Computed properties of CoAu3Cu2Sn6 (P-3m1)

The starting structure is that of SnCu (P6_3/mmc), with 1/2 of the Cu replaced by Au and 1/6 of the Cu replaced by Co in one ordered arrangement.

We optimised the atoms and lattice with plane-wave PBEsol, keeping the symmetry. For comparison we relaxed it with the machine-learned potential PET-OMat-S.

Computing times, on virtual CPUs of a shared Intel Xeon (Granite Rapids) server
Method | k-points | One run
PBEsol | 9×9×2 | 75 s on 2 CPUs
r2SCAN | 9×9×2 | 75 s on 1 CPU
PET-OMat-S | n/a | under 1 s on 1 CPU
One run is the wall time to compute the 12-atom cell from scratch, at fixed geometry with those k-points, plus any analysis of its bands, orbitals and charges, which differs between methods.

The density of states is a broadened average over interpolated bands, and can be 20% or more from the value at the Fermi level itself. PBEsol: This metal's shear constants change too much with the k-mesh or smearing to give. The properties listed below are for a state with no moment on Co.

Property | PBEsol | PET-OMat-S
Formation energy (eV/atom) | −0.134 | −0.104
Volume per atom (Å³) | 19.96 | 21.03
Bulk modulus (GPa) | 99 | 79
Density of states within 0.4 eV of E_F (states/eV per atom) | 0.44 | n/a
Highest phonon at Γ (cm⁻¹) | 263 | 245

It has no band gap in PBEsol.

At 0 K, PBEsol finds no imaginary vibration at the zone centre.

The crystal is trigonal (P-3m1). Its primitive cell in extended XYZ format, in Å:
12
Lattice="4.1665 0 0 -2.0832 3.6083 0 0 0 15.9298" pbc="T T T"
Co 0 0 0
Cu 0 0 2.419
Cu 0 0 13.51
Sn 0 2.406 1.072
Sn 2.083 1.203 3.613
Sn 0 2.406 6.521
Sn 2.083 1.203 9.409
Sn 0 2.406 12.317
Sn 2.083 1.203 14.857
Au 0 0 5.059
Au 0 0 7.965
Au 0 0 10.871